Relaxed structures: GeNb2GaSb2

In GeNb2GaSb2, every Ge atom was replaced by Al, Sn or Pb. Each began in the structure of GeNb2GaSb2, and the atoms and the lattice relaxed within its symmetry.

GeNb2GaSb2 (P-4m2), relaxed in LDA (VASP):
{"group": "P-4m2", "cell": {"a": 3.656, "c": 8.234}, "sites": [["Ga", "1b", 0.5, 0.5, 0], ["Ge", "1a", 0, 0, 0], ["Nb", "2g", 0, 0.5, 0.7517], ["Sb", "2g", 0, 0.5, 0.386]]}

GeNb2GaSb2 (P-4m2), relaxed in mBEEF (VASP):
{"group": "P-4m2", "cell": {"a": 3.67, "c": 8.258}, "sites": [["Ga", "1b", 0.5, 0.5, 0], ["Ge", "1a", 0, 0, 0], ["Nb", "2g", 0, 0.5, 0.7508], ["Sb", "2g", 0, 0.5, 0.3865]]}

GeNb2GaSb2 (P-4m2), relaxed in rev-vdW-DF2 (CP2K):
{"group": "P-4m2", "cell": {"a": 3.757, "c": 8.395}, "sites": [["Ga", "1b", 0.5, 0.5, 0], ["Ge", "1a", 0, 0, 0], ["Nb", "2g", 0, 0.5, 0.7518], ["Sb", "2g", 0, 0.5, 0.3831]]}

AlNb2GaSb2 (P-4m2), relaxed in PBEsol (our DFT code):
{"group": "P-4m2", "cell": {"a": 3.703, "c": 8.301}, "sites": [["Al", "1a", 0, 0, 0], ["Ga", "1b", 0.5, 0.5, 0], ["Nb", "2g", 0, 0.5, 0.744], ["Sb", "2g", 0, 0.5, 0.3803]]}

AlNb2GaSb2 (P-4m2), relaxed in LDA (VASP):
{"group": "P-4m2", "cell": {"a": 3.682, "c": 8.245}, "sites": [["Al", "1a", 0, 0, 0], ["Ga", "1b", 0.5, 0.5, 0], ["Nb", "2g", 0, 0.5, 0.7443], ["Sb", "2g", 0, 0.5, 0.3797]]}

AlNb2GaSb2 (P-4m2), relaxed in mBEEF (VASP):
{"group": "P-4m2", "cell": {"a": 3.69, "c": 8.302}, "sites": [["Al", "1a", 0, 0, 0], ["Ga", "1b", 0.5, 0.5, 0], ["Nb", "2g", 0, 0.5, 0.7437], ["Sb", "2g", 0, 0.5, 0.3806]]}

AlNb2GaSb2 (P-4m2), relaxed in HSE06 (our DFT code):
{"group": "P-4m2", "cell": {"a": 3.712, "c": 8.338}, "sites": [["Al", "1a", 0, 0, 0], ["Ga", "1b", 0.5, 0.5, 0], ["Nb", "2g", 0, 0.5, 0.7439], ["Sb", "2g", 0, 0.5, 0.3804]]}

SnNb2GaSb2 (P-4m2), relaxed in PBEsol (our DFT code):
{"group": "P-4m2", "cell": {"a": 3.775, "c": 8.38}, "sites": [["Ga", "1b", 0.5, 0.5, 0], ["Nb", "2g", 0, 0.5, 0.742], ["Sb", "2g", 0, 0.5, 0.3875], ["Sn", "1a", 0, 0, 0]]}

SnNb2GaSb2 (P-4m2), relaxed in LDA (VASP):
{"group": "P-4m2", "cell": {"a": 3.751, "c": 8.333}, "sites": [["Ga", "1b", 0.5, 0.5, 0], ["Nb", "2g", 0, 0.5, 0.7424], ["Sb", "2g", 0, 0.5, 0.387], ["Sn", "1a", 0, 0, 0]]}

SnNb2GaSb2 (P-4m2), relaxed in mBEEF (VASP):
{"group": "P-4m2", "cell": {"a": 3.772, "c": 8.355}, "sites": [["Ga", "1b", 0.5, 0.5, 0], ["Nb", "2g", 0, 0.5, 0.7417], ["Sb", "2g", 0, 0.5, 0.3874], ["Sn", "1a", 0, 0, 0]]}

SnNb2GaSb2 (P-4m2), relaxed in HSE06 (our DFT code):
{"group": "P-4m2", "cell": {"a": 3.792, "c": 8.387}, "sites": [["Ga", "1b", 0.5, 0.5, 0], ["Nb", "2g", 0, 0.5, 0.7414], ["Sb", "2g", 0, 0.5, 0.3864], ["Sn", "1a", 0, 0, 0]]}

PbNb2GaSb2 (P-4m2), relaxed in PBEsol (our DFT code):
{"group": "P-4m2", "cell": {"a": 3.815, "c": 8.425}, "sites": [["Ga", "1b", 0.5, 0.5, 0], ["Nb", "2g", 0, 0.5, 0.7383], ["Pb", "1a", 0, 0, 0], ["Sb", "2g", 0, 0.5, 0.3888]]}

PbNb2GaSb2 (P-4m2), relaxed in LDA (VASP):
{"group": "P-4m2", "cell": {"a": 3.79, "c": 8.377}, "sites": [["Ga", "1b", 0.5, 0.5, 0], ["Nb", "2g", 0, 0.5, 0.7387], ["Pb", "1a", 0, 0, 0], ["Sb", "2g", 0, 0.5, 0.3884]]}

PbNb2GaSb2 (P-4m2), relaxed in mBEEF (VASP):
{"group": "P-4m2", "cell": {"a": 3.812, "c": 8.41}, "sites": [["Ga", "1b", 0.5, 0.5, 0], ["Nb", "2g", 0, 0.5, 0.7382], ["Pb", "1a", 0, 0, 0], ["Sb", "2g", 0, 0.5, 0.3894]]}

PbNb2GaSb2 (P-4m2), relaxed in HSE06 (our DFT code):
{"group": "P-4m2", "cell": {"a": 3.828, "c": 8.436}, "sites": [["Ga", "1b", 0.5, 0.5, 0], ["Nb", "2g", 0, 0.5, 0.7381], ["Pb", "1a", 0, 0, 0], ["Sb", "2g", 0, 0.5, 0.3881]]}

PbNb2GaSb2 (P-4m2), relaxed in rev-vdW-DF2 (CP2K):
{"group": "P-4m2", "cell": {"a": 3.905, "c": 8.567}, "sites": [["Ga", "1b", 0.5, 0.5, 0], ["Nb", "2g", 0, 0.5, 0.7376], ["Pb", "1a", 0, 0, 0], ["Sb", "2g", 0, 0.5, 0.3861]]}

PbNb2GaSb2 (P-4m2), held on the lattice of GeNb2GaSb2, relaxed in r2SCAN (our DFT code):
{"group": "P-4m2", "cell": {"a": 3.708, "c": 8.339}, "sites": [["Ga", "1b", 0.5, 0.5, 0], ["Nb", "2g", 0, 0.5, 0.7391], ["Pb", "1a", 0, 0, 0], ["Sb", "2g", 0, 0.5, 0.3901]]}

PbNb2GaSb2 (P-4m2), held on the lattice of GeNb2GaSb2, relaxed in PBEsol (our DFT code):
{"group": "P-4m2", "cell": {"a": 3.678, "c": 8.278}, "sites": [["Ga", "1b", 0.5, 0.5, 0], ["Nb", "2g", 0, 0.5, 0.7391], ["Pb", "1a", 0, 0, 0], ["Sb", "2g", 0, 0.5, 0.3902]]}

PbNb2GaSb2 (P-4m2), held on the lattice of GeNb2GaSb2, relaxed in LDA (VASP):
{"group": "P-4m2", "cell": {"a": 3.655, "c": 8.235}, "sites": [["Ga", "1b", 0.5, 0.5, 0], ["Nb", "2g", 0, 0.5, 0.7394], ["Pb", "1a", 0, 0, 0], ["Sb", "2g", 0, 0.5, 0.3897]]}

PbNb2GaSb2 (P-4m2), held on the lattice of GeNb2GaSb2, relaxed in mBEEF (VASP):
{"group": "P-4m2", "cell": {"a": 3.67, "c": 8.258}, "sites": [["Ga", "1b", 0.5, 0.5, 0], ["Nb", "2g", 0, 0.5, 0.7389], ["Pb", "1a", 0, 0, 0], ["Sb", "2g", 0, 0.5, 0.3904]]}

PbNb2GaSb2 (P-4m2), held on the lattice of GeNb2GaSb2, relaxed in HSE06 (our DFT code):
{"group": "P-4m2", "cell": {"a": 3.695, "c": 8.28}, "sites": [["Ga", "1b", 0.5, 0.5, 0], ["Nb", "2g", 0, 0.5, 0.7387], ["Pb", "1a", 0, 0, 0], ["Sb", "2g", 0, 0.5, 0.3895]]}
